Relaxed structures: SnSiGe2

Biaxial strain was applied to SnSiGe2 in the (0001) plane. Positive strain is tensile. Indices refer to the conventional cell of the ordered crystal (P63mc). The atoms and the rest of the lattice relaxed, so that the only stress is the imposed one.

SnSiGe2 (P63mc), relaxed in r2SCAN (VASP):
{"group": "P6_3mc", "cell": {"a": 4.132, "c": 13.604}, "sites": [["Ge", "2a", 0, 0, 0.4002], ["Ge", "2b", "1/3", "2/3", 0.3417], ["Si", "2b", "1/3", "2/3", 0.1634], ["Sn", "2a", 0, 0, 0.0947]]}

SnSiGe2 (P63mc), -1.6% biaxial strain in the (0001) plane, relaxed in PBEsol (GPAW):
{"group": "P6_3mc", "cell": {"a": 4.057, "c": 13.646}, "sites": [["Ge", "2a", 0, 0, 0.4009], ["Ge", "2b", "1/3", "2/3", 0.3414], ["Si", "2b", "1/3", "2/3", 0.164], ["Sn", "2a", 0, 0, 0.0937]]}

SnSiGe2 (P63mc), -0.8% biaxial strain in the (0001) plane, relaxed in PBEsol (GPAW):
{"group": "P6_3mc", "cell": {"a": 4.09, "c": 13.597}, "sites": [["Ge", "2a", 0, 0, 0.4006], ["Ge", "2b", "1/3", "2/3", 0.3417], ["Si", "2b", "1/3", "2/3", 0.1635], ["Sn", "2a", 0, 0, 0.0942]]}

SnSiGe2 (P63mc), +0.8% biaxial strain in the (0001) plane, relaxed in PBEsol (GPAW):
{"group": "P6_3mc", "cell": {"a": 4.156, "c": 13.511}, "sites": [["Ge", "2a", 0, 0, 0.4], ["Ge", "2b", "1/3", "2/3", 0.3423], ["Si", "2b", "1/3", "2/3", 0.1625], ["Sn", "2a", 0, 0, 0.0952]]}

SnSiGe2 (P63mc), +1.6% biaxial strain in the (0001) plane, relaxed in PBEsol (GPAW):
{"group": "P6_3mc", "cell": {"a": 4.189, "c": 13.471}, "sites": [["Ge", "2a", 0, 0, 0.3997], ["Ge", "2b", "1/3", "2/3", 0.3426], ["Si", "2b", "1/3", "2/3", 0.162], ["Sn", "2a", 0, 0, 0.0957]]}

SnSiGe2 (P63mc), +1.6% biaxial strain in the (0001) plane, relaxed in r2SCAN (VASP):
{"group": "P6_3mc", "cell": {"a": 4.198, "c": 13.531}, "sites": [["Ge", "2a", 0, 0, 0.3998], ["Ge", "2b", "1/3", "2/3", 0.3422], ["Si", "2b", "1/3", "2/3", 0.1625], ["Sn", "2a", 0, 0, 0.0956]]}

SnSiGe2 (P63mc), +1.6% biaxial strain in the (0001) plane, other dimensions held, relaxed in PBEsol (GPAW):
{"group": "P6_3mc", "cell": {"a": 4.189, "c": 13.553}, "sites": [["Ge", "2a", 0, 0, 0.3999], ["Ge", "2b", "1/3", "2/3", 0.3424], ["Si", "2b", "1/3", "2/3", 0.1623], ["Sn", "2a", 0, 0, 0.0955]]}
